Crystal record: La2Cr4Si3GeC2 (I4mm)

La2Cr4Si3GeC2 was derived from LaCr2Si2C (P4/mmm) by replacing 25% of the Si by Ge in an ordered pattern.

PBEsol: plane-wave DFT (our DFT code), gave the structure
HSE06: hybrid DFT (our DFT code), at the PBEsol geometry
MACE-MPA-0: machine-learned potential, relaxed for itself

Computing times, on virtual CPUs of a shared AMD EPYC server
Method | k-points | One run
PBEsol (our DFT code) | 6×6×6 | 2.2 min on 1 CPU
r2SCAN (VASP) | 6×6×6 | not given
HSE06 (our DFT code) | 6×6×6 | 3.5 min on 12 CPUs
MACE-MPA-0 | n/a | under 1 s on 1 CPU
One run is the wall time to compute the 12-atom cell from scratch, at fixed geometry with those k-points, plus any analysis of its bands, orbitals and charges, which differs between methods.

The formation energy's elemental references include diamond-cubic C. HSE06 tends to make a metal's bands too wide and its moments too large, so a GGA is often nearer to measurement. The density of states is a broadened average over interpolated bands, and can be 20% or more from the value at the Fermi level itself. The spins were started parallel, and another order may lie lower.

Property | PBEsol | HSE06 | MACE-MPA-0
Formation energy (eV/atom) | −0.481 | n/a | −0.436
Spin moment per atom (μB) | 0.08 | 0.59 | n/a
Volume per atom (Å³) | 14.28 | n/a | 14.87
Bulk modulus (GPa) | 160 | n/a | 136
Density of states within 0.4 eV of E_F (states/eV per atom) | 0.73 | 0.35 | n/a
Shear modulus (GPa) | 122 | n/a | 87

It has no band gap in PBEsol, and the states at the Fermi level are mainly Cr d. It has none in HSE06 either.

At 0 K, PBEsol finds no imaginary vibration at the zone centre.

The crystal is tetragonal (I4mm). Its primitive cell in POSCAR format:
La2Cr4Si3GeC2
1.0
-3.9762 3.9762 0
-3.9762 -3.9762 0
3.9762 0 5.421
C Ge Si Cr La
2 1 3 4 2
Direct
0.2497 0.2497 0.4993
0.7497 0.7497 0.4993
0.1146 0.6146 0.2292
0.6203 0.1203 0.2406
0.3827 0.8827 0.7653
0.8769 0.3769 0.7539
0.5021 0.0021 0.5034
0.0012 0.5012 0.5034
0.0012 0.0021 0.5034
0.5021 0.5012 0.5034
0.9997 0.9997 0.9995
0.4997 0.4997 0.9995